Relaxed structures: NiSi

In NiSi, one Ni atom in 16 was replaced by Al or Ga. All runs used one cell of 32 atoms, in which the atoms and the lattice relaxed.

NiSi (Pmmn), relaxed in N12 (VASP):
{"group": "Pmmn", "origin": 2, "cell": {"a": 2.997, "b": 3.252, "c": 4.68}, "sites": [["Ni", "2a", 0.25, 0.25, 0.8407], ["Si", "2a", 0.25, 0.25, 0.3407]]}

NiSi (Pmmn), relaxed in HISS (our DFT code):
{"group": "Pmmn", "origin": 2, "cell": {"a": 2.933, "b": 3.254, "c": 4.64}, "sites": [["Ni", "2a", 0.25, 0.25, 0.8431], ["Si", "2a", 0.25, 0.25, 0.3417]]}

Al substituting for Ni in NiSi (Pmmn), 1 in 16, relaxed in r2SCAN (our DFT code) (doubtful: the k-mesh, or the interpolation on it, may be too coarse):
{"group": "Fmm2", "cell": {"a": 11.798, "b": 13.306, "c": 9.395}, "sites": [["Al", "4a", 0, 0, 0.0658], ["Ni", "4a", 0, 0, 0.5735], ["Ni", "8b", 0.25, 0.25, 0.0768], ["Ni", "8c", 0, 0.2498, 0.0811], ["Ni", "8d", 0.2471, 0, 0.0788], ["Ni", "16e", 0.1204, 0.1227, 0.9227], ["Ni", "16e", 0.1241, 0.1251, 0.4222], ["Si", "4a", 0, 0, 0.3287], ["Si", "4a", 0, 0, 0.8101], ["Si", "8b", 0.25, 0.25, 0.3305], ["Si", "8c", 0, 0.2493, 0.8296], ["Si", "8d", 0.2497, 0, 0.3295], ["Si", "16e", 0.1261, 0.1254, 0.6706], ["Si", "16e", 0.1326, 0.1314, 0.1768]]}

Al substituting for Ni in NiSi (Pmmn), 1 in 16, relaxed in PBEsol (our DFT code):
{"group": "Fmm2", "cell": {"a": 11.79, "b": 13.278, "c": 9.407}, "sites": [["Al", "4a", 0, 0, 0.0655], ["Ni", "4a", 0, 0, 0.5733], ["Ni", "8b", 0.25, 0.25, 0.0771], ["Ni", "8c", 0, 0.2499, 0.0812], ["Ni", "8d", 0.2471, 0, 0.079], ["Ni", "16e", 0.1207, 0.1229, 0.9226], ["Ni", "16e", 0.1241, 0.1251, 0.4223], ["Si", "4a", 0, 0, 0.3288], ["Si", "4a", 0, 0, 0.8102], ["Si", "8b", 0.25, 0.25, 0.3311], ["Si", "8c", 0, 0.2493, 0.8303], ["Si", "8d", 0.2496, 0, 0.3302], ["Si", "16e", 0.1261, 0.1253, 0.67], ["Si", "16e", 0.132, 0.1314, 0.1762]]}

Al substituting for Ni in NiSi (Pmmn), 1 in 16, relaxed in N12 (VASP):
{"group": "Fmm2", "cell": {"a": 12.062, "b": 13.114, "c": 9.399}, "sites": [["Al", "4a", 0, 0, 0.0676], ["Ni", "4a", 0, 0, 0.575], ["Ni", "8b", 0.25, 0.25, 0.0783], ["Ni", "8c", 0, 0.2495, 0.5819], ["Ni", "8d", 0.2494, 0, 0.0806], ["Ni", "16e", 0.1228, 0.1238, 0.9215], ["Ni", "16e", 0.1243, 0.1248, 0.4208], ["Si", "4a", 0, 0, 0.3287], ["Si", "4a", 0, 0, 0.8132], ["Si", "8b", 0.25, 0.25, 0.331], ["Si", "8c", 0, 0.2496, 0.8311], ["Si", "8d", 0.2494, 0, 0.3307], ["Si", "16e", 0.1254, 0.1251, 0.6696], ["Si", "16e", 0.1315, 0.1315, 0.1752]]}

Al substituting for Ni in NiSi (Pmmn), 1 in 16, relaxed in HSE06 (our DFT code):
{"group": "Fmm2", "cell": {"a": 11.928, "b": 13.189, "c": 9.381}, "sites": [["Al", "4a", 0, 0, 0.066], ["Ni", "4a", 0, 0, 0.5735], ["Ni", "8b", 0.25, 0.25, 0.0766], ["Ni", "8c", 0, 0.2498, 0.5815], ["Ni", "8d", 0.2484, 0, 0.0793], ["Ni", "16e", 0.1207, 0.1226, 0.923], ["Ni", "16e", 0.1242, 0.1252, 0.4216], ["Si", "4a", 0, 0, 0.3289], ["Si", "4a", 0, 0, 0.8101], ["Si", "8b", 0.25, 0.25, 0.331], ["Si", "8c", 0, 0.2492, 0.8306], ["Si", "8d", 0.2498, 0, 0.3305], ["Si", "16e", 0.126, 0.1253, 0.6696], ["Si", "16e", 0.1331, 0.1319, 0.1764]]}

Al substituting for Ni in NiSi (Pmmn), 1 in 16, relaxed in HISS (our DFT code):
{"group": "Fmm2", "cell": {"a": 11.779, "b": 13.158, "c": 9.34}, "sites": [["Al", "4a", 0, 0, 0.0656], ["Ni", "4a", 0, 0, 0.5733], ["Ni", "8b", 0.25, 0.25, 0.0762], ["Ni", "8c", 0, 0.25, 0.5814], ["Ni", "8d", 0.2482, 0, 0.0789], ["Ni", "16e", 0.1205, 0.1224, 0.9234], ["Ni", "16e", 0.1241, 0.1252, 0.4218], ["Si", "4a", 0, 0, 0.3287], ["Si", "4a", 0, 0, 0.8097], ["Si", "8b", 0.25, 0.25, 0.3309], ["Si", "8c", 0, 0.2489, 0.8305], ["Si", "8d", 0.2497, 0, 0.3302], ["Si", "16e", 0.126, 0.1254, 0.6697], ["Si", "16e", 0.1333, 0.1319, 0.1767]]}

Ga substituting for Ni in NiSi (Pmmn), 1 in 16, relaxed in r2SCAN (our DFT code) (doubtful: the k-mesh, or the interpolation on it, may be too coarse):
{"group": "Fmm2", "cell": {"a": 11.88, "b": 13.301, "c": 9.369}, "sites": [["Ga", "4a", 0, 0, 0.0688], ["Ni", "4a", 0, 0, 0.5749], ["Ni", "8b", 0.25, 0.25, 0.0757], ["Ni", "8c", 0, 0.2499, 0.5808], ["Ni", "8d", 0.2493, 0, 0.5786], ["Ni", "16e", 0.1212, 0.1226, 0.9235], ["Ni", "16e", 0.123, 0.125, 0.421], ["Si", "4a", 0, 0, 0.331], ["Si", "4a", 0, 0, 0.8125], ["Si", "8b", 0.25, 0.25, 0.3304], ["Si", "8c", 0, 0.2491, 0.8289], ["Si", "8d", 0.249, 0, 0.3289], ["Si", "16e", 0.1252, 0.1254, 0.671], ["Si", "16e", 0.1348, 0.1322, 0.1761]]}

Ga substituting for Ni in NiSi (Pmmn), 1 in 16, relaxed in PBEsol (our DFT code):
{"group": "Fmm2", "cell": {"a": 11.837, "b": 13.291, "c": 9.387}, "sites": [["Ga", "4a", 0, 0, 0.0683], ["Ni", "4a", 0, 0, 0.5747], ["Ni", "8b", 0.25, 0.25, 0.0761], ["Ni", "8c", 0, 0.2499, 0.5809], ["Ni", "8d", 0.2496, 0, 0.5788], ["Ni", "16e", 0.1215, 0.1228, 0.9233], ["Ni", "16e", 0.123, 0.125, 0.4211], ["Si", "4a", 0, 0, 0.3311], ["Si", "4a", 0, 0, 0.8125], ["Si", "8b", 0.25, 0.25, 0.3311], ["Si", "8c", 0, 0.249, 0.8297], ["Si", "8d", 0.249, 0, 0.3296], ["Si", "16e", 0.1252, 0.1254, 0.6703], ["Si", "16e", 0.1338, 0.132, 0.1757]]}

Ga substituting for Ni in NiSi (Pmmn), 1 in 16, relaxed in N12 (VASP):
{"group": "Fmm2", "cell": {"a": 12.06, "b": 13.128, "c": 9.4}, "sites": [["Ga", "4a", 0, 0, 0.0693], ["Ni", "4a", 0, 0, 0.5757], ["Ni", "8b", 0.25, 0.25, 0.0776], ["Ni", "8c", 0, 0.2493, 0.5818], ["Ni", "8d", 0.2491, 0, 0.5804], ["Ni", "16e", 0.123, 0.1234, 0.9218], ["Ni", "16e", 0.1236, 0.1248, 0.42], ["Si", "4a", 0, 0, 0.3316], ["Si", "4a", 0, 0, 0.8138], ["Si", "8b", 0.25, 0.25, 0.3312], ["Si", "8c", 0, 0.2493, 0.8306], ["Si", "8d", 0.2487, 0, 0.3301], ["Si", "16e", 0.1251, 0.1251, 0.6697], ["Si", "16e", 0.1325, 0.1321, 0.175]]}

Ga substituting for Ni in NiSi (Pmmn), 1 in 16, relaxed in HSE06 (our DFT code):
{"group": "Fmm2", "cell": {"a": 11.985, "b": 13.188, "c": 9.366}, "sites": [["Ga", "4a", 0, 0, 0.0683], ["Ni", "4a", 0, 0, 0.5747], ["Ni", "8b", 0.25, 0.25, 0.0758], ["Ni", "8c", 0, 0.2495, 0.5812], ["Ni", "8d", 0.2493, 0, 0.5791], ["Ni", "16e", 0.1217, 0.1226, 0.9234], ["Ni", "16e", 0.1235, 0.125, 0.4207], ["Si", "4a", 0, 0, 0.3313], ["Si", "4a", 0, 0, 0.8119], ["Si", "8b", 0.25, 0.25, 0.3311], ["Si", "8c", 0, 0.2491, 0.83], ["Si", "8d", 0.2489, 0, 0.3297], ["Si", "16e", 0.1253, 0.1252, 0.67], ["Si", "16e", 0.1345, 0.1327, 0.1759]]}

Ga substituting for Ni in NiSi (Pmmn), 1 in 16, relaxed in HISS (our DFT code):
{"group": "Fmm2", "cell": {"a": 11.802, "b": 13.184, "c": 9.325}, "sites": [["Ga", "4a", 0, 0, 0.0681], ["Ni", "4a", 0, 0, 0.5745], ["Ni", "8b", 0.25, 0.25, 0.0755], ["Ni", "8c", 0, 0.2497, 0.5811], ["Ni", "8d", 0.2494, 0, 0.5787], ["Ni", "16e", 0.1214, 0.1224, 0.9238], ["Ni", "16e", 0.1233, 0.1251, 0.4208], ["Si", "4a", 0, 0, 0.331], ["Si", "4a", 0, 0, 0.8117], ["Si", "8b", 0.25, 0.25, 0.3312], ["Si", "8c", 0, 0.2488, 0.8299], ["Si", "8d", 0.2486, 0, 0.3294], ["Si", "16e", 0.1252, 0.1252, 0.67], ["Si", "16e", 0.1349, 0.1326, 0.1761]]}
